Relaxed structures: NdSF

In NdSF, every F atom was replaced by H, Cl or Br. Each began in the structure of NdSF, and the atoms and the lattice relaxed within its symmetry.

NdSH (P4/nmm), spin-polarized, relaxed in PBEsol (VASP):
{"group": "P4/nmm", "origin": 2, "cell": {"a": 3.92, "c": 6.114}, "sites": [["H", "2a", 0.25, 0.75, 0], ["Nd", "2c", 0.25, 0.25, 0.789], ["S", "2c", 0.25, 0.25, 0.3217]]}

NdSH (P4/nmm), spin-polarized, relaxed in r2SCAN (VASP):
{"group": "P4/nmm", "origin": 2, "cell": {"a": 3.956, "c": 6.385}, "sites": [["H", "2a", 0.25, 0.75, 0], ["Nd", "2c", 0.25, 0.25, 0.7859], ["S", "2c", 0.25, 0.25, 0.33]]}

NdSCl (P4/nmm), spin-polarized, relaxed in r2SCAN (VASP):
{"group": "P4/nmm", "origin": 2, "cell": {"a": 4.24, "c": 7.568}, "sites": [["Cl", "2a", 0.25, 0.75, 0], ["Nd", "2c", 0.25, 0.25, 0.7336], ["S", "2c", 0.25, 0.25, 0.359]]}
